Relaxed structures: ZnSnO3

The amount of V in ZnSnO3 was varied, by putting it in place of one Zn atom in cells of 40 and 20 atoms. In each cell the atoms and the lattice relaxed.

V substituting for Zn in ZnSnO3 (R-3), 12.5% V, spin-polarized, relaxed in r2SCAN:
{"group": "R3", "cell": {"a": 10.611, "c": 14.09}, "sites": [["O", "9b", 0.003, 0.6522, 0.7472], ["O", "9b", 0.0043, 0.1534, 0.7479], ["O", "9b", 0.0135, 0.1827, 0.0801], ["O", "9b", 0.0166, 0.3366, 0.5847], ["O", "9b", 0.0176, 0.8375, 0.585], ["O", "9b", 0.1508, 0.1479, 0.2517], ["O", "9b", 0.1623, 0.6806, 0.5839], ["O", "9b", 0.1692, 0.4852, 0.0819], ["Sn", "3a", 0, 0, 0.3551], ["Sn", "3a", 0, 0, 0.6503], ["Sn", "9b", 0.0004, 0.4999, 0.6491], ["Sn", "9b", 0.1667, 0.8332, 0.6831], ["V", "3a", 0, 0, 0.1468], ["Zn", "3a", 0, 0, 0.8654], ["Zn", "9b", 0.1674, 0.8321, 0.4686], ["Zn", "9b", 0.1678, 0.8322, 0.1977]]}

V substituting for Zn in ZnSnO3 (R-3), 12.5% V, spin-polarized, relaxed in PBEsol:
{"group": "R3", "cell": {"a": 10.635, "c": 14.032}, "sites": [["O", "9b", 0.0012, 0.6503, 0.7474], ["O", "9b", 0.0043, 0.1533, 0.749], ["O", "9b", 0.0133, 0.1762, 0.081], ["O", "9b", 0.0166, 0.336, 0.5847], ["O", "9b", 0.018, 0.8372, 0.5843], ["O", "9b", 0.1474, 0.1456, 0.2493], ["O", "9b", 0.1626, 0.6814, 0.5826], ["O", "9b", 0.1676, 0.4829, 0.0827], ["Sn", "3a", 0, 0, 0.3578], ["Sn", "3a", 0, 0, 0.6499], ["Sn", "9b", 0.0002, 0.5003, 0.6476], ["Sn", "9b", 0.1666, 0.8325, 0.6842], ["V", "3a", 0, 0, 0.147], ["Zn", "3a", 0, 0, 0.8656], ["Zn", "9b", 0.1676, 0.8317, 0.4688], ["Zn", "9b", 0.1678, 0.8313, 0.1983]]}

V substituting for Zn in ZnSnO3 (R-3), 25% V, spin-polarized, relaxed in r2SCAN:
20
Lattice="-2.6556 -4.5996 0 5.3111 0 0 -2.6556 -1.5332 9.4016" pbc="T T T"
Sn 2.656 -1.533 0.249
O -0.771 -4.46 1.16
O 1.593 -3.037 1.16
O -0.821 -1.701 1.16
Zn -2.656 -4.6 1.945
V 0 -3.066 2.636
O 1.051 -4.633 3.566
O -1.882 -3.194 3.566
O 0.831 -1.373 3.566
Sn 2.656 -1.533 4.472
Sn -2.656 -4.6 4.95
O -0.834 -4.763 5.871
O 1.886 -2.94 5.871
O -1.052 -1.496 5.871
Zn 0 -3.066 6.582
Zn 2.656 -1.533 7.475
O 0.818 -4.443 8.269
O -1.601 -3.087 8.269
O 0.783 -1.67 8.269
Sn -2.656 -4.6 9.11

V substituting for Zn in ZnSnO3 (R-3), 25% V, spin-polarized, relaxed in PBEsol:
20
Lattice="-2.6628 -4.6121 0 5.3256 0 0 -2.6628 -1.5374 9.3462" pbc="T T T"
Sn 2.663 -1.537 0.294
O -0.765 -4.435 1.2
O 1.56 -3.058 1.2
O -0.795 -1.732 1.2
Zn -2.663 -4.612 1.911
V 0 -3.075 2.611
O 1.029 -4.578 3.51
O -1.817 -3.214 3.51
O 0.788 -1.432 3.51
Sn 2.663 -1.537 4.415
Sn -2.663 -4.612 4.934
O -0.826 -4.779 5.834
O 1.889 -2.938 5.834
O -1.063 -1.507 5.834
Zn 0 -3.075 6.555
Zn 2.663 -1.537 7.42
O 0.795 -4.455 8.225
O -1.593 -3.073 8.225
O 0.798 -1.696 8.225
Sn -2.663 -4.612 9.013
